Relaxed structures: Al3B4N6As

In Al3B4N6As, every Al atom was replaced by Ga or In. Each began in the structure of Al3B4N6As, and the atoms and the lattice relaxed within its symmetry.

Al3B4N6As (R3m), relaxed in PBEsol (VASP):
{"group": "R3m", "cell": {"a": 2.916, "c": 50.969}, "sites": [["Al", "3a", 0, 0, 0.4313], ["Al", "3a", 0, 0, 0.5625], ["Al", "3a", 0, 0, 0.714], ["As", "3a", 0, 0, 0.6105], ["B", "3a", 0, 0, 0.0036], ["B", "3a", 0, 0, 0.1449], ["B", "3a", 0, 0, 0.2965], ["B", "3a", 0, 0, 0.8518], ["N", "3a", 0, 0, 0.0332], ["N", "3a", 0, 0, 0.1748], ["N", "3a", 0, 0, 0.3264], ["N", "3a", 0, 0, 0.4683], ["N", "3a", 0, 0, 0.7504], ["N", "3a", 0, 0, 0.8816]]}

Ga3B4N6As (R3m), unstable to distortion according to a learned potential, relaxed in PBEsol (VASP):
{"group": "R3m", "cell": {"a": 2.959, "c": 51.371}, "sites": [["As", "3a", 0, 0, 0.3893], ["B", "3a", 0, 0, 0.1475], ["B", "3a", 0, 0, 0.7046], ["B", "3a", 0, 0, 0.8539], ["B", "3a", 0, 0, 0.9978], ["Ga", "3a", 0, 0, 0.2868], ["Ga", "3a", 0, 0, 0.4361], ["Ga", "3a", 0, 0, 0.5679], ["N", "3a", 0, 0, 0.1183], ["N", "3a", 0, 0, 0.2499], ["N", "3a", 0, 0, 0.5303], ["N", "3a", 0, 0, 0.6748], ["N", "3a", 0, 0, 0.8243], ["N", "3a", 0, 0, 0.9687]]}

In3B4N6As (R3m), unstable to distortion according to a learned potential, relaxed in PBEsol (VASP):
{"group": "R3m", "cell": {"a": 3.119, "c": 54.756}, "sites": [["As", "3a", 0, 0, 0.6126], ["B", "3a", 0, 0, 0.1497], ["B", "3a", 0, 0, 0.2947], ["B", "3a", 0, 0, 0.8535], ["B", "3a", 0, 0, 0.9995], ["In", "3a", 0, 0, 0.4349], ["In", "3a", 0, 0, 0.5655], ["In", "3a", 0, 0, 0.7114], ["N", "3a", 0, 0, 0.0259], ["N", "3a", 0, 0, 0.1769], ["N", "3a", 0, 0, 0.3224], ["N", "3a", 0, 0, 0.4739], ["N", "3a", 0, 0, 0.7491], ["N", "3a", 0, 0, 0.8801]]}

Ga3B4N6As (R3m), held on the lattice of Al3B4N6As, relaxed in r2SCAN (VASP):
{"group": "R3m", "cell": {"a": 2.929, "c": 50.73}, "sites": [["As", "3a", 0, 0, 0.6108], ["B", "3a", 0, 0, 0.0019], ["B", "3a", 0, 0, 0.1463], ["B", "3a", 0, 0, 0.2949], ["B", "3a", 0, 0, 0.8528], ["Ga", "3a", 0, 0, 0.4322], ["Ga", "3a", 0, 0, 0.5643], ["Ga", "3a", 0, 0, 0.7131], ["N", "3a", 0, 0, 0.0312], ["N", "3a", 0, 0, 0.1759], ["N", "3a", 0, 0, 0.325], ["N", "3a", 0, 0, 0.4698], ["N", "3a", 0, 0, 0.75], ["N", "3a", 0, 0, 0.8821]]}

Ga3B4N6As (R3m), held on the lattice of Al3B4N6As, relaxed in PBEsol (VASP):
{"group": "R3m", "cell": {"a": 2.916, "c": 50.969}, "sites": [["As", "3a", 0, 0, 0.6104], ["B", "3a", 0, 0, 0.0021], ["B", "3a", 0, 0, 0.1461], ["B", "3a", 0, 0, 0.2955], ["B", "3a", 0, 0, 0.8524], ["Ga", "3a", 0, 0, 0.4323], ["Ga", "3a", 0, 0, 0.564], ["Ga", "3a", 0, 0, 0.7134], ["N", "3a", 0, 0, 0.0312], ["N", "3a", 0, 0, 0.1757], ["N", "3a", 0, 0, 0.3253], ["N", "3a", 0, 0, 0.4698], ["N", "3a", 0, 0, 0.7501], ["N", "3a", 0, 0, 0.8817]]}
